Relaxed structures: WSi2

One point defect at a time was put into WSi2: W vacancy; H interstitial. The perfect cell has 27 atoms. Its lattice was held, and the atoms relaxed.

A neutral W vacancy in WSi2 (I4/mmm), 27-atom cell, relaxed in PBE (VASP):
{"group": "I4/mmm", "cell": {"a": 9.688, "c": 7.869}, "sites": [["Si", "4e", 0, 0, 0.3361], ["Si", "16m", 0.1647, 0.1647, 0.1612], ["Si", "16n", 0, 0.3321, 0.3329], ["W", "8h", 0.1654, 0.1654, 0.5], ["W", "8i", 0, 0.3341, 0]]}

A neutral H interstitial in WSi2 (I4/mmm), 27-atom cell, relaxed in PBE (VASP):
{"group": "Imm2", "cell": {"a": 9.688, "b": 9.688, "c": 7.869}, "sites": [["H", "2a", 0, 0, 0.7784], ["Si", "2b", 0, 0.5, 0.3282], ["Si", "2b", 0, 0.5, 0.9963], ["Si", "4c", 0.168, 0, 0.4945], ["Si", "4c", 0.1817, 0, 0.8331], ["Si", "4d", 0, 0.1662, 0.3268], ["Si", "4d", 0, 0.1684, 0.9981], ["Si", "8e", 0.1655, 0.3312, 0.4978], ["Si", "8e", 0.1667, 0.3337, 0.8278], ["W", "2b", 0, 0.5, 0.6623], ["W", "4c", 0.1671, 0, 0.1611], ["W", "4d", 0, 0.1674, 0.6616], ["W", "8e", 0.1668, 0.3334, 0.1622]]}
